Relaxed structures: Ga3AlN2As2

One point defect at a time was put into Ga3AlN2As2: Al vacancy; As-on-Ga antisite (site 1 of 2); Ga vacancy (site 2 of 2). The perfect cell has 32 atoms. Its lattice was held, and the atoms relaxed.

A neutral Al vacancy in Ga3AlN2As2 (Cmm2), 32-atom cell, relaxed in PBEsol (VASP):
{"group": "Fmm2", "cell": {"a": 14.232, "b": 14.37, "c": 10.148}, "sites": [["Al", "4a", 0, 0, 0.5241], ["Al", "8b", 0.25, 0.25, 0.0396], ["As", "8c", 0, 0.0886, 0.8898], ["As", "8c", 0, 0.1316, 0.3691], ["As", "16e", 0.2476, 0.1301, 0.8757], ["Ga", "8c", 0, 0.2403, 0.0284], ["Ga", "8d", 0.2429, 0, 0.5223], ["Ga", "16e", 0.1195, 0.1219, 0.7221], ["Ga", "16e", 0.1285, 0.1183, 0.2167], ["N", "8d", 0.1178, 0, 0.6161], ["N", "8d", 0.1475, 0, 0.1305], ["N", "16e", 0.1249, 0.2494, 0.6228]]}

A neutral As-on-Ga antisite (site 1 of 2) in Ga3AlN2As2 (Cmm2), 32-atom cell, relaxed in PBEsol (VASP):
32
Lattice="0 7.1158 -5.074 0 7.1158 5.074 7.1851 0 -5.074" pbc="T T T"
Al 7.123 7.123 -9.758
As 5.452 7.118 -6.332
As 1.758 7.122 -6.242
Ga 3.655 7.106 -4.809
Ga 7.123 10.684 -4.809
Al 3.655 3.55 -4.684
Al 3.57 10.703 -4.729
N 3.911 5.298 -3.848
N 3.573 8.966 -3.845
N 6.867 12.492 -3.848
As 1.796 5.337 -2.999
Ga 5.389 1.779 -2.802
Ga 5.547 5.336 -2.788
Ga 1.795 8.931 -2.816
Ga 5.389 8.895 -2.833
Ga 5.231 12.454 -2.788
As 1.826 3.584 -1.327
As 5.326 3.556 -1.258
As 1.766 7.089 -1.327
As 5.434 7.135 -1.27
As 5.344 10.655 -1.27
As 1.834 10.667 -1.168
Ga -0.001 3.582 0.226
Ga 3.593 7.092 0.226
Al 0.023 7.087 0.345
N 0.005 1.786 1.242
N 3.495 5.311 1.248
N 0.097 5.363 1.248
N 0.02 8.824 1.229
N 3.588 8.888 1.242
Ga 1.796 5.337 2.325
Ga 1.797 8.858 2.258

A neutral Ga vacancy (site 2 of 2) in Ga3AlN2As2 (Cmm2), 32-atom cell, relaxed in PBEsol (VASP):
{"group": "Fmm2", "cell": {"a": 14.232, "b": 14.37, "c": 10.148}, "sites": [["Al", "8c", 0, 0.2399, 0.2869], ["Al", "8d", 0.2416, 0, 0.783], ["As", "8c", 0, 0.088, 0.1416], ["As", "8c", 0, 0.1357, 0.6197], ["As", "16e", 0.2475, 0.1244, 0.1255], ["Ga", "4a", 0, 0, 0.7647], ["Ga", "8b", 0.25, 0.25, 0.2778], ["Ga", "16e", 0.1186, 0.1229, 0.9719], ["Ga", "16e", 0.1281, 0.1188, 0.4668], ["N", "8d", 0.1205, 0, 0.8663], ["N", "8d", 0.1501, 0, 0.3822], ["N", "16e", 0.1208, 0.2499, 0.8726]]}
